Crystal record: AgYPd2 (P4/mmm)

This crystal was derived from MgYPd2 (P4/mmm) by replacing Mg by Ag.

r2SCAN: meta-GGA DFT (our DFT code), gave the structure
HSE06: hybrid DFT (our DFT code), relaxed for itself

Computing times, on virtual CPUs of a shared AMD EPYC server
Method | k-points | One run
r2SCAN (our DFT code) | 12×12×6 | 38 s on 1 CPU
r2SCAN (VASP) | 12×12×6 | not given
TM (VASP) | 12×12×6 | not given
r2SCAN+rVV10 (our DFT code) | 12×12×6 | 20 s on 1 CPU
HSE06 (our DFT code) | 10×10×5 | 33 s on 4 CPUs
HSEsol (our DFT code) | 10×10×5 | 29 s on 4 CPUs
One run is the wall time to compute the 4-atom cell from scratch, at fixed geometry with those k-points, plus any analysis of its bands, orbitals and charges, which differs between methods.

The plasma energy is the unscreened one, from the bands' slopes on the Fermi surface, which was sampled on a fine grid of its own, and not on the k-mesh. It is not the plasmon's energy, which is shifted by transitions between bands. Among metals that have been measured, Drude fits to optical data mostly come within 10% of such values for simple and noble metals. They are up to about 40% lower for transition metals and their compounds, and lower still for strongly correlated ones. The mean over directions is a root mean square. The product ρλ of resistivity and mean free path follows from the Fermi surface alone, which was sampled on a fine grid of its own, and not on the k-mesh. It assumes one mean free path λ for all electrons, and gives neither ρ nor λ by itself. The smaller it is, the less resistivity a thin film's or wire's surfaces add. As a guide to real films it is rough: among metals that have been measured, fits to resistivity against thickness match it for some, and are larger for most, at times tenfold. The mean over directions is a harmonic one. HSE06 tends to make a metal's bands too wide and its moments too large, so a GGA is often nearer to measurement.

The crystal is tetragonal (P4/mmm). Its primitive cell in POSCAR format:
AgYPd2
1.0
3.5169 0 0
0 3.5169 0
0 0 5.9713
Ag Y Pd
1 1 2
Direct
0 0 0.5
0 0 0
0.5 0.5 0.26
0.5 0.5 0.74

At 0 K, PBEsol in our DFT code finds no imaginary vibration at the zone centre, though the machine-learned potential PET-OMat-S finds a vibration that is very soft or unstable.

Property | r2SCAN | HSE06
Formation energy (eV/atom) | −0.617 | −0.733
Volume per atom (Å³) | 18.46 | 18.59
Drude plasma energy (mean over directions), in eV | 4.50 | n/a
Resistivity times mean free path, ρλ (mean over directions), in 10⁻¹⁶ Ω m² | 17.2 | n/a

It has no band gap in r2SCAN. It has none in HSE06 or HSEsol either.